Relaxed structures: Hg2Zn2Se3Te

In Hg2Zn2Se3Te, one Te atom in 4 was replaced by S or Sb. All runs used one cell of 32 atoms, in which the atoms and the lattice relaxed.

Hg2Zn2Se3Te (R3m), relaxed in r2SCAN:
{"group": "R3m", "cell": {"a": 4.239, "c": 42.211}, "sites": [["Hg", "3a", 0, 0, 0.2554], ["Hg", "3a", 0, 0, 0.4916], ["Se", "3a", 0, 0, 0.4293], ["Se", "3a", 0, 0, 0.6878], ["Se", "3a", 0, 0, 0.9466], ["Te", "3a", 0, 0, 0.1893], ["Zn", "3a", 0, 0, 0.0043], ["Zn", "3a", 0, 0, 0.7458]]}

Hg2Zn2Se3Te (R3m), relaxed in PBEsol:
{"group": "R3m", "cell": {"a": 4.211, "c": 41.866}, "sites": [["Hg", "3a", 0, 0, 0.5085], ["Hg", "3a", 0, 0, 0.7444], ["Se", "3a", 0, 0, 0.0537], ["Se", "3a", 0, 0, 0.3124], ["Se", "3a", 0, 0, 0.5708], ["Te", "3a", 0, 0, 0.8107], ["Zn", "3a", 0, 0, 0.254], ["Zn", "3a", 0, 0, 0.9956]]}

Hg2Zn2Se3Te (R3m), relaxed in r2SCAN+D3(BJ):
{"group": "R3m", "cell": {"a": 4.211, "c": 42.016}, "sites": [["Hg", "3a", 0, 0, 0.5086], ["Hg", "3a", 0, 0, 0.7447], ["Se", "3a", 0, 0, 0.0533], ["Se", "3a", 0, 0, 0.3122], ["Se", "3a", 0, 0, 0.5709], ["Te", "3a", 0, 0, 0.8106], ["Zn", "3a", 0, 0, 0.2541], ["Zn", "3a", 0, 0, 0.9955]]}

Hg2Zn2Se3Te (R3m), relaxed in HSEsol:
{"group": "R3m", "cell": {"a": 4.205, "c": 41.614}, "sites": [["Hg", "3a", 0, 0, 0.5079], ["Hg", "3a", 0, 0, 0.7448], ["Se", "3a", 0, 0, 0.0542], ["Se", "3a", 0, 0, 0.3124], ["Se", "3a", 0, 0, 0.5703], ["Te", "3a", 0, 0, 0.8109], ["Zn", "3a", 0, 0, 0.2537], ["Zn", "3a", 0, 0, 0.9958]]}

Hg2Zn2Se3Te (R3m), relaxed in HSE06:
{"group": "R3m", "cell": {"a": 4.263, "c": 42.06}, "sites": [["Hg", "3a", 0, 0, 0.2551], ["Hg", "3a", 0, 0, 0.4925], ["Se", "3a", 0, 0, 0.4299], ["Se", "3a", 0, 0, 0.6877], ["Se", "3a", 0, 0, 0.9457], ["Te", "3a", 0, 0, 0.1889], ["Zn", "3a", 0, 0, 0.004], ["Zn", "3a", 0, 0, 0.7463]]}

S substituting for Te in Hg2Zn2Se3Te (R3m), 1 in 4, relaxed in r2SCAN:
{"group": "R3m", "cell": {"a": 8.413, "c": 41.918}, "sites": [["Hg", "3a", 0, 0, 0.2443], ["Hg", "3a", 0, 0, 0.4902], ["Hg", "9b", 0.0077, 0.5039, 0.2574], ["Hg", "9b", 0.17, 0.3401, 0.8274], ["S", "3a", 0, 0, 0.1851], ["Se", "3a", 0, 0, 0.4285], ["Se", "3a", 0, 0, 0.6871], ["Se", "3a", 0, 0, 0.9462], ["Se", "9b", 0.0008, 0.5004, 0.688], ["Se", "9b", 0.0171, 0.5085, 0.9454], ["Se", "9b", 0.1671, 0.3343, 0.764], ["Te", "9b", 0.0043, 0.5022, 0.1904], ["Zn", "3a", 0, 0, 0.004], ["Zn", "3a", 0, 0, 0.7462], ["Zn", "9b", 0.0033, 0.5017, 0.0039], ["Zn", "9b", 0.0033, 0.5017, 0.7463]]}

S substituting for Te in Hg2Zn2Se3Te (R3m), 1 in 4, relaxed in PBEsol:
{"group": "R3m", "cell": {"a": 8.363, "c": 41.542}, "sites": [["Hg", "3a", 0, 0, 0.2449], ["Hg", "3a", 0, 0, 0.4903], ["Hg", "9b", 0.0071, 0.5035, 0.2572], ["Hg", "9b", 0.1712, 0.3423, 0.8276], ["S", "3a", 0, 0, 0.1854], ["Se", "3a", 0, 0, 0.4284], ["Se", "3a", 0, 0, 0.6871], ["Se", "3a", 0, 0, 0.9459], ["Se", "9b", 0.0009, 0.5004, 0.6878], ["Se", "9b", 0.0162, 0.5081, 0.9452], ["Se", "9b", 0.1672, 0.3344, 0.7642], ["Te", "9b", 0.004, 0.502, 0.1902], ["Zn", "3a", 0, 0, 0.004], ["Zn", "3a", 0, 0, 0.7465], ["Zn", "9b", 0.003, 0.5015, 0.0039], ["Zn", "9b", 0.0034, 0.5017, 0.7465]]}

S substituting for Te in Hg2Zn2Se3Te (R3m), 1 in 4, relaxed in r2SCAN+D3(BJ):
{"group": "R3m", "cell": {"a": 8.357, "c": 41.726}, "sites": [["Hg", "3a", 0, 0, 0.2435], ["Hg", "3a", 0, 0, 0.49], ["Hg", "9b", 0.0088, 0.5044, 0.2577], ["Hg", "9b", 0.1691, 0.3382, 0.8272], ["S", "3a", 0, 0, 0.1845], ["Se", "3a", 0, 0, 0.4283], ["Se", "3a", 0, 0, 0.6869], ["Se", "3a", 0, 0, 0.9463], ["Se", "9b", 0.001, 0.5005, 0.688], ["Se", "9b", 0.0194, 0.5097, 0.9455], ["Se", "9b", 0.1669, 0.3338, 0.7639], ["Te", "9b", 0.0049, 0.5025, 0.1907], ["Zn", "3a", 0, 0, 0.0041], ["Zn", "3a", 0, 0, 0.7461], ["Zn", "9b", 0.0035, 0.5017, 0.7464], ["Zn", "9b", 0.0036, 0.5018, 0.004]]}

S substituting for Te in Hg2Zn2Se3Te (R3m), 1 in 4, relaxed in HSEsol:
{"group": "R3m", "cell": {"a": 8.354, "c": 41.257}, "sites": [["Hg", "3a", 0, 0, 0.246], ["Hg", "3a", 0, 0, 0.491], ["Hg", "9b", 0.0056, 0.5028, 0.2563], ["Hg", "9b", 0.1719, 0.3438, 0.8282], ["S", "3a", 0, 0, 0.1861], ["Se", "3a", 0, 0, 0.4288], ["Se", "3a", 0, 0, 0.6873], ["Se", "3a", 0, 0, 0.9454], ["Se", "9b", 0.0008, 0.5004, 0.6877], ["Se", "9b", 0.0131, 0.5066, 0.9447], ["Se", "9b", 0.1675, 0.335, 0.7645], ["Te", "9b", 0.0033, 0.5017, 0.1896], ["Zn", "3a", 0, 0, 0.0038], ["Zn", "3a", 0, 0, 0.7471], ["Zn", "9b", 0.0028, 0.5014, 0.7467], ["Zn", "9b", 0.0029, 0.5015, 0.0037]]}

S substituting for Te in Hg2Zn2Se3Te (R3m), 1 in 4, relaxed in HSE06:
{"group": "R3m", "cell": {"a": 8.462, "c": 41.751}, "sites": [["Hg", "3a", 0, 0, 0.5089], ["Hg", "3a", 0, 0, 0.7538], ["Hg", "9b", 0.0102, 0.5051, 0.5049], ["Hg", "9b", 0.1693, 0.3386, 0.0771], ["S", "3a", 0, 0, 0.8137], ["Se", "3a", 0, 0, 0.0547], ["Se", "3a", 0, 0, 0.3126], ["Se", "3a", 0, 0, 0.571], ["Se", "9b", 0.0019, 0.5009, 0.5687], ["Se", "9b", 0.167, 0.3341, 0.6456], ["Se", "9b", 0.1727, 0.3454, 0.3887], ["Te", "9b", 0.1684, 0.3368, 0.1438], ["Zn", "3a", 0, 0, 0.2529], ["Zn", "3a", 0, 0, 0.9964], ["Zn", "9b", 0.1681, 0.3362, 0.3298], ["Zn", "9b", 0.1681, 0.3363, 0.5867]]}

Sb substituting for Te in Hg2Zn2Se3Te (R3m), 1 in 4, spin-polarized, relaxed in r2SCAN:
{"group": "R3m", "cell": {"a": 8.423, "c": 42.5}, "sites": [["Hg", "3a", 0, 0, 0.5055], ["Hg", "3a", 0, 0, 0.7463], ["Hg", "9b", 0.0172, 0.5086, 0.5098], ["Hg", "9b", 0.1678, 0.3357, 0.0779], ["Sb", "3a", 0, 0, 0.81], ["Se", "3a", 0, 0, 0.0531], ["Se", "3a", 0, 0, 0.3123], ["Se", "3a", 0, 0, 0.5688], ["Se", "9b", 0.0006, 0.5003, 0.3119], ["Se", "9b", 0.1673, 0.3346, 0.9047], ["Se", "9b", 0.1677, 0.3354, 0.3864], ["Te", "9b", 0.0094, 0.5047, 0.8105], ["Zn", "3a", 0, 0, 0.2547], ["Zn", "3a", 0, 0, 0.9957], ["Zn", "9b", 0.0037, 0.5018, 0.2543], ["Zn", "9b", 0.1667, 0.3334, 0.329]]}

Sb substituting for Te in Hg2Zn2Se3Te (R3m), 1 in 4, spin-polarized, relaxed in PBEsol:
{"group": "R3m", "cell": {"a": 8.366, "c": 42.137}, "sites": [["Hg", "3a", 0, 0, 0.2546], ["Hg", "3a", 0, 0, 0.495], ["Hg", "9b", 0.0014, 0.5007, 0.2552], ["Hg", "9b", 0.1757, 0.3513, 0.8235], ["Sb", "3a", 0, 0, 0.1905], ["Se", "3a", 0, 0, 0.4315], ["Se", "3a", 0, 0, 0.6876], ["Se", "3a", 0, 0, 0.9466], ["Se", "9b", 0.0007, 0.5004, 0.9467], ["Se", "9b", 0.0009, 0.5004, 0.4286], ["Se", "9b", 0.1671, 0.3341, 0.0212], ["Te", "9b", 0.1721, 0.3443, 0.5226], ["Zn", "3a", 0, 0, 0.0044], ["Zn", "3a", 0, 0, 0.7455], ["Zn", "9b", 0.1667, 0.3335, 0.3376], ["Zn", "9b", 0.1688, 0.3376, 0.0792]]}

Sb substituting for Te in Hg2Zn2Se3Te (R3m), 1 in 4, spin-polarized, relaxed in r2SCAN+D3(BJ):
{"group": "R3m", "cell": {"a": 8.365, "c": 42.312}, "sites": [["Hg", "3a", 0, 0, 0.5053], ["Hg", "3a", 0, 0, 0.7456], ["Hg", "9b", 0.0197, 0.5098, 0.5101], ["Hg", "9b", 0.1676, 0.3351, 0.0782], ["Sb", "3a", 0, 0, 0.8094], ["Se", "3a", 0, 0, 0.053], ["Se", "3a", 0, 0, 0.3122], ["Se", "3a", 0, 0, 0.5687], ["Se", "9b", 0.0007, 0.5004, 0.3119], ["Se", "9b", 0.1671, 0.3342, 0.3862], ["Se", "9b", 0.1672, 0.3343, 0.9048], ["Te", "9b", 0.0108, 0.5054, 0.8106], ["Zn", "3a", 0, 0, 0.2546], ["Zn", "3a", 0, 0, 0.9956], ["Zn", "9b", 0.0001, 0.5, 0.9956], ["Zn", "9b", 0.0041, 0.5021, 0.2543]]}
